Hexagonal VWN2 from first principles

The starting structure is that of WN (P-6m2), with 1/2 of the W replaced by V in one ordered arrangement.

How was it computed?
Quantum ESPRESSO relaxed the cell in PBE, with PseudoDojo 0.4.1 norm-conserving PBE pseudopotentials, cutoffs of 80 Ry for the orbitals and 320 Ry for the density, and Gaussian smearing of 0.1 eV. A copy was also relaxed with the machine-learned potential PET-MAD-S 1.6.

Computing times, on virtual CPUs of a shared server
Method | k-points | One run
PBE (Quantum ESPRESSO) | 16×16×7 | 79 s on 2 CPUs
PET-MAD-S 1.6 | n/a | under 1 s on 1 CPU
One run is the wall time to compute the 4-atom cell from scratch, at fixed geometry with those k-points, plus any analysis of its bands, orbitals and charges, which differs between methods.

The density of states is a broadened average over interpolated bands, and can be 20% or more from the value at the Fermi level itself. The Fermi velocity is from interpolated bands, which at times puts it 10 to 20% too low.

Where are the atoms?
data_VWN2
_symmetry_space_group_name_H-M 'P-6m2'
_symmetry_Int_Tables_number 187
_cell_length_a 2.829
_cell_length_b 2.829
_cell_length_c 5.502
_cell_angle_alpha 90
_cell_angle_beta 90
_cell_angle_gamma 120
loop_
_atom_site_label
_atom_site_fract_x
_atom_site_fract_y
_atom_site_fract_z
N1 0.6667 0.3333 0.2555
V1 0 0 0.5
W1 0 0 0

What does the calculation predict?
Property | PBE | PET-MAD-S 1.6
Formation energy (eV/atom) | −0.724 | −0.853
Volume per atom (Å³) | 9.53 | 9.40
Bulk modulus (GPa) | n/a | 306
Density of states at E_F (states/eV per atom) | 0.49 | n/a
Shear modulus (GPa) | n/a | 179
Debye temperature from elasticity (K) | n/a | 616
Highest phonon at Γ (cm⁻¹) | n/a | 569
Mean Fermi velocity (10⁵ m/s) | 4.3 | n/a

It has no band gap in PBE, and the states at the Fermi level are mainly V d and W d.

What is known of its stability?
At 0 K, PBE in the program VASP finds no imaginary vibration at the zone centre.